Monoclinic Sn4GeSi7 from first principles

The starting structure is that of Si (Fd-3m), with 1/12 of the Si replaced by Ge and 1/3 of the Si replaced by Sn in one ordered arrangement.

Method
We optimised the atoms and lattice with plane-wave PBEsol in GPAW, keeping the symmetry. We then ran the hybrid HSE06 (VASP) on the result. For comparison we relaxed it with the machine-learned potential PET-OMAD-S.

Computing times, on virtual CPUs of a shared server
Method | k-points | One run
PBEsol (GPAW) | 4×6×3 | 3.3 min on 2 CPUs
HSE06 (VASP) | 2×4×2 | not given
PET-OMAD-S | n/a | under 1 s on 1 CPU
One run is the wall time to compute the 12-atom cell from scratch, at fixed geometry with those k-points, plus any analysis of its bands, orbitals and charges, which differs between methods.

Structure
Monoclinic, Pm (No. 6), with a = 7.131 Å, b = 4.125 Å, c = 10.010 Å, β = 90.4°
Si 1a (0.334, 0, 0.5867), 1a (0.024, 0, 0.4985), 1a (0.643, 0, 0.9198), 1a (0.338, 0, 0.8253), 1b (0.476, 1/2, 0.2675), 1b (0.191, 1/2, 0.1531), 1b (0.475, 1/2, 0.5032)
Ge 1b (0.193, 1/2, 0.9118)
Sn 1a (0.021, 0, 0.2409), 1a (0.643, 0, 0.1774), 1b (0.832, 1/2, 0.5692), 1b (0.831, 1/2, 0.8466)

Properties
Property | PBEsol | HSE06 | PET-OMAD-S
Band gap (eV) | 0.18 | 0.81 | n/a
Formation energy (eV/atom) | 0.103 | n/a | 0.103
Volume per atom (Å³) | 24.54 | n/a | 24.48
Bulk modulus (GPa) | n/a | n/a | 64

The PBEsol gap is so narrow that the bands may be crossed or inverted.

Stability
At 0 K, PET-OMAD-S finds no imaginary vibration in a supercell of 24 atoms. In PBEsol it is unstable against its elements.